Relaxed structures: W2MoS5Te

Sheets with different numbers of layers were taken from layered W2MoS5Te, stacked as in the bulk. Each sheet stands free in vacuum, and its atoms and in-plane lattice relaxed.

A sheet of W2MoS5Te (Cm), 1 layer, relaxed in PBE+D3(BJ) (VASP):
9
Lattice="8.453 -0.0015 0 -0.6116 3.1585 0 0 0 16.556" pbc="T T F"
Te 6.111 2.822 6.479
S 3.645 0.706 6.921
S 0.733 1.781 6.937
Mo 1.885 0.365 8.51
W 7.368 1.427 8.452
W 4.261 2.464 8.451
S 3.717 0.72 10.04
S 6.11 2.822 9.956
S 0.67 1.768 10.059

A sheet of W2MoS5Te (Cm), 2 layers, relaxed in PBE+D3(BJ) (VASP):
18
Lattice="8.4538 -0.001 0 -0.6115 3.1577 0 0 0 22.8392" pbc="T T F"
Te 6.096 2.819 6.46
S 3.64 0.705 6.916
S 0.731 1.78 6.913
W 7.369 1.427 8.422
W 4.252 2.462 8.448
Mo 1.871 0.362 8.493
S 6.122 2.824 9.921
S 3.692 0.715 10.03
S 0.658 1.766 10.046
Te 5.604 1.085 12.804
S 0.215 0.042 13.227
S 2.529 2.128 13.213
W 3.747 0.726 14.754
Mo 0.764 1.786 14.797
W 6.25 2.848 14.762
S 5.596 1.084 16.265
S 2.588 2.139 16.336
S 0.17 0.033 16.353
